Relaxed structures: PbSnSe2

One point defect at a time was put into PbSnSe2: Se vacancy (site 4 of 6); Sn vacancy (site 1 of 3); Se-on-Pb antisite (site 3 of 3). The perfect cell has 24 atoms. Its lattice was held, and the atoms relaxed.

A neutral Se vacancy (site 4 of 6) in PbSnSe2 (P1), 24-atom cell, relaxed in PBEsol:
23
Lattice="-0.0034 -8.5072 -0.0023 -2.4554 4.2545 6.946 -8.6109 2.1215 -6.9485" pbc="T T T"
Se -7.842 -2.128 -4.111
Se -7.807 2.106 -4.09
Pb -2.761 -2.134 -2.08
Se -4.937 -4.241 -1.717
Se -4.91 -0.008 -1.702
Pb -7.037 -2.108 -1.178
Pb -6.995 2.11 -1.132
Se -9.264 0.015 -0.67
Se -9.109 4.242 -0.601
Sn -0.13 -4.16 -0.02
Sn -0.102 -0.06 -0.016
Se -2.042 -6.381 0.603
Sn -4.03 -0.027 1.137
Sn -4.029 -4.25 1.154
Se -6.09 -2.125 1.701
Se -5.916 2.103 1.784
Pb -8.187 0.005 2.313
Pb -8.172 4.236 2.304
Sn -1.247 -2.124 3.413
Sn -1.226 -6.383 3.45
Se -3.22 -4.262 4.023
Se -3.216 0.007 4.025
Pb -5.301 -2.122 4.626

A neutral Sn vacancy (site 1 of 3) in PbSnSe2 (P1), 24-atom cell, relaxed in PBEsol:
23
Lattice="-0.0034 -8.5072 -0.0023 -2.4554 4.2545 6.946 -8.6109 2.1215 -6.9485" pbc="T T T"
Pb -5.786 -0.043 -4.668
Se -7.82 -2.132 -4.082
Se -7.792 2.109 -4.092
Sn -9.837 -4.254 -3.479
Sn -9.825 -0.02 -3.475
Pb -2.83 -6.352 -2.28
Pb -2.835 -2.147 -2.28
Se -4.89 -4.274 -1.679
Se -4.855 0.015 -1.654
Pb -7.118 -2.111 -1.192
Pb -7.053 2.123 -1.142
Se -9.148 -0.011 -0.606
Se -9.095 4.259 -0.568
Se -2.12 -6.502 0.692
Se -2.137 -2.024 0.655
Sn -4.07 -4.215 1.145
Sn -4.009 -0.016 1.165
Se -6.02 -2.113 1.748
Se -6.031 2.095 1.708
Pb -8.234 0.036 2.272
Se -3.209 0.004 3.841
Se -3.168 -4.271 4.04
Sn -2.462 -4.235 6.932

A neutral Se-on-Pb antisite (site 3 of 3) in PbSnSe2 (P1), 24-atom cell, relaxed in PBEsol:
24
Lattice="-0.0034 -8.5072 -0.0023 -2.4554 4.2545 6.946 -8.6109 2.1215 -6.9485" pbc="T T T"
Se -7.791 2.153 -4.058
Se -7.805 -2.121 -3.908
Pb -2.877 -2.155 -2.285
Se -4.741 -4.354 -1.67
Se -4.973 -0.065 -1.643
Se -7.363 -2.39 -1.489
Pb -6.977 2.115 -1.179
Se -8.96 4.442 -0.63
Se -9.192 0.146 -0.509
Sn -0.044 -8.47 -0.029
Se -1.95 -6.266 0.625
Se -2.063 -2.021 0.679
Sn -4.079 -4.251 1.101
Sn -4.126 -0.098 1.099
Se -6.093 -2.11 1.626
Se -6.053 2.194 1.755
Pb -8.167 -0.026 2.314
Pb -8.127 4.282 2.344
Sn -1.292 2.091 3.422
Sn -1.249 -2.127 3.504
Se -3.136 -4.266 4.071
Se -3.174 0.025 4.176
Pb -5.388 -2.211 4.561
Sn -2.45 -0.078 6.91
